MgPd5In2 (I4/mmm)

This crystal was derived from MgPd5Zn2 (I4/mmm) by replacing Zn by In.

How was it computed?
The DFT code relaxed the cell in r2SCAN, with the DFT code's soft PAW datasets, plane waves to 500 eV, Gaussian smearing of 0.1 eV. A copy was also relaxed with the hybrid HSE06, PBEsol and the machine-learned potential PET-MAD-S 1.6.

Computing times, on virtual CPUs of a shared AMD EPYC server
Method | k-points | One run
r2SCAN | 10×10×10 | 94 s on 1 CPU
PBEsol | 10×10×10 | 63 s on 1 CPU
r2SCAN (second run) | 10×10×10 | 50 s on 1 CPU
HSE06 | 8×8×8 | 57 s on 12 CPUs
PET-MAD-S 1.6 | n/a | under 1 s on 1 CPU
PBEsol+DMFT (w2dynamics) | 8×8×8 | not given
One run is the wall time to compute the 8-atom cell from scratch, at fixed geometry with those k-points, plus any analysis of its bands, orbitals and charges, which differs between methods. DMFT's k-points and times are for primitive cells, which can have fewer atoms, and one run covers its bands and all the iterations of its loop.

The cell's proportions changed by 32% as it relaxed. A machine-learned potential finds that this structure, once disturbed, distorts and gains at least 9 meV per atom. HSE06 tends to make a metal's bands too wide and its moments too large, so a GGA is often nearer to measurement. The density of states is a broadened average over interpolated bands, and can be 20% or more from the value at the Fermi level itself.

What does the calculation predict?
Property | r2SCAN | HSE06 | PBEsol | PET-MAD-S 1.6
Formation energy (eV/atom) | −0.561 | −0.713 | −0.531 | −0.557
Volume per atom (Å³) | 16.36 | 16.45 | 16.05 | 16.43
Density of states at E_F (states/eV per atom) | 0.35 | 0.27 | 0.36 | n/a
Highest phonon at Γ (cm⁻¹) | n/a | n/a | 282 | 269

It has no band gap in r2SCAN, and the states at the Fermi level are mainly Pd d and In p. It has none in HSE06 either. Dynamical mean-field theory (PBEsol+DMFT in w2dynamics; U = 5.1 eV and J = 0.7 eV on Pd d) describes the paramagnet at 600 K. Such results depend on U and J. The paramagnet is a Fermi liquid. It has a mass enhancement of 1.0 and no large unscreened d moment.

What is known of its stability?
At 0 K, r2SCAN finds almost no stiffness against one strain.

Where are the atoms?
The crystal is tetragonal (I4/mmm). Its primitive cell in extended XYZ format, in Å:
8
Lattice="-4.6773 0 0 0 4.6773 0 2.3386 -2.3386 -5.9823" pbc="T T T"
Mg 0 0 0
In -2.339 2.339 -2.904
In 0 0 -3.078
Pd -2.339 2.339 0
Pd -2.339 0 -4.491
Pd 0 2.339 -1.491
Pd 0 2.339 -4.491
Pd -2.339 0 -1.491